Relaxed structures: TaSbO5

Hydrostatic pressure was applied to TaSbO5. The atoms and the lattice relaxed at each pressure.

TaSbO5 (I4mm), unstable to distortion according to a learned potential, relaxed in r2SCAN+rVV10 (VASP):
{"group": "I4mm", "cell": {"a": 5.286, "c": 9.189}, "sites": [["O", "2a", 0, 0, 0.9999], ["O", "8c", 0.2496, 0.2496, 0.7485], ["Sb", "2a", 0, 0, 0.2078], ["Ta", "2a", 0, 0, 0.7982]]}

TaSbO5 (I4mm), at 2 GPa, relaxed in r2SCAN (VASP):
{"group": "I4mm", "cell": {"a": 5.278, "c": 9.123}, "sites": [["O", "2a", 0, 0, 0.9999], ["O", "8c", 0.2497, 0.2497, 0.7485], ["Sb", "2a", 0, 0, 0.2087], ["Ta", "2a", 0, 0, 0.7976]]}

TaSbO5 (I4mm), at 2 GPa, relaxed in PBEsol (VASP):
{"group": "I4mm", "cell": {"a": 5.288, "c": 9.147}, "sites": [["O", "2a", 0, 0, 0.9992], ["O", "8c", 0.249, 0.249, 0.7487], ["Sb", "2a", 0, 0, 0.2085], ["Ta", "2a", 0, 0, 0.7975]]}

TaSbO5 (I4mm), at 4 GPa, relaxed in r2SCAN (VASP):
{"group": "I4mm", "cell": {"a": 5.27, "c": 9.016}, "sites": [["O", "2a", 0, 0, 0.0001], ["O", "8c", 0.2497, 0.2497, 0.7483], ["Sb", "2a", 0, 0, 0.2102], ["Ta", "2a", 0, 0, 0.7965]]}

TaSbO5 (I4mm), at 4 GPa, relaxed in PBEsol (VASP):
{"group": "I4mm", "cell": {"a": 5.28, "c": 9.033}, "sites": [["O", "2a", 0, 0, 0.9994], ["O", "8c", 0.249, 0.249, 0.7485], ["Sb", "2a", 0, 0, 0.2102], ["Ta", "2a", 0, 0, 0.7963]]}

TaSbO5 (I4mm), at 8 GPa, relaxed in r2SCAN (VASP):
{"group": "I4mm", "cell": {"a": 5.259, "c": 8.794}, "sites": [["O", "2a", 0, 0, 0.0003], ["O", "8c", 0.2499, 0.2499, 0.748], ["Sb", "2a", 0, 0, 0.2138], ["Ta", "2a", 0, 0, 0.7938]]}

TaSbO5 (I4mm), at 8 GPa, relaxed in PBEsol (VASP):
{"group": "I4mm", "cell": {"a": 5.27, "c": 8.793}, "sites": [["O", "2a", 0, 0, 0.9997], ["O", "8c", 0.2492, 0.2492, 0.7481], ["Sb", "2a", 0, 0, 0.2143], ["Ta", "2a", 0, 0, 0.7934]]}

TaSbO5 (I4mm), at 8 GPa, relaxed in r2SCAN+rVV10 (VASP):
{"group": "I4mm", "cell": {"a": 5.26, "c": 8.735}, "sites": [["O", "2a", 0, 0, 0.0004], ["O", "8c", 0.2499, 0.2499, 0.7479], ["Sb", "2a", 0, 0, 0.2151], ["Ta", "2a", 0, 0, 0.793]]}
